Relaxed structures: Ba4Ag2O

One point defect at a time was put into Ba4Ag2O: Ag vacancy (site 1 of 2); Ba vacancy (14-fold site). The perfect cell has 28 atoms. Its lattice was held, and the atoms relaxed.

Ba4Ag2O (P21/m), relaxed in PBEsol:
{"group": "P2_1/m", "cell": {"a": 7.626, "b": 7.782, "c": 9.146, "beta": 107.19}, "sites": [["Ag", "2e", 0.2546, 0.25, 0.4355], ["Ag", "2e", 0.2855, 0.25, 0.9508], ["Ba", "2e", 0.0693, 0.75, 0.3686], ["Ba", "2e", 0.0889, 0.75, 0.921], ["Ba", "4f", 0.4831, 0.5114, 0.2515], ["O", "2e", 0.2601, 0.75, 0.194]]}

A neutral Ag vacancy (site 1 of 2) in Ba4Ag2O (P21/m), 28-atom cell, relaxed in r2SCAN:
27
Lattice="5.053 0 8.8876 -7.7654 8.0708 -0.0033 -7.7654 -8.0708 -0.0033" pbc="T T T"
Ag -2.37 2.018 0.416
Ba -8.643 -2.171 0.684
Ba -8.643 6.207 0.684
O -6.254 -6.053 1.711
O -6.32 2.018 1.697
Ba -4.754 0.116 2.22
Ba -4.754 3.92 2.22
Ba -4.769 -4.135 2.257
Ba -12.534 0.099 2.254
Ba -8.266 2.018 3.229
Ba -0.493 2.018 3.256
Ag -6.951 -1.982 3.875
Ag -6.951 6.018 3.875
Ag -3.536 -6.053 4.988
Ag -3.535 2.018 5.021
Ba -9.978 -1.999 5.633
Ba -2.212 -2.037 5.637
Ba -5.759 -3.929 6.64
Ba 2.007 -0.107 6.643
Ba -5.708 -0.129 6.678
Ba -5.708 4.165 6.678
O -4.201 -2.034 7.158
O -4.201 6.07 7.158
Ba -1.838 -6.053 8.181
Ba -1.776 2.018 8.17
Ag -0.331 -2.057 8.47
Ag -8.096 -1.978 8.467

A neutral Ag vacancy (site 1 of 2) in Ba4Ag2O (P21/m), 28-atom cell, relaxed in PBEsol:
27
Lattice="4.941 0 8.7277 -7.6258 7.7816 0.0153 -7.6258 -7.7816 0.0153" pbc="T T T"
Ag -2.312 1.945 0.438
Ba -8.489 -2.12 0.713
Ba -8.489 6.01 0.713
O -6.136 -5.836 1.689
O -6.223 1.945 1.68
Ba -4.645 -3.963 2.235
Ba -4.643 0.092 2.203
Ba -4.643 3.798 2.203
Ba -12.271 0.072 2.251
Ba -8.108 1.945 3.228
Ba -0.461 1.945 3.23
Ag -6.845 -1.911 3.834
Ag -6.845 5.802 3.834
Ag -3.475 -5.836 4.911
Ag -3.467 1.945 4.937
Ba -2.208 -1.959 5.524
Ba -9.834 -1.932 5.539
Ba -5.707 -3.811 6.533
Ba 1.918 -0.08 6.518
Ba -5.656 -0.102 6.574
Ba -5.656 3.993 6.574
O -4.143 -1.96 7.059
O -4.143 5.85 7.059
Ba -1.821 -5.836 8.026
Ba -1.771 1.945 8.024
Ag -0.357 -1.982 8.311
Ag -7.983 -1.909 8.326
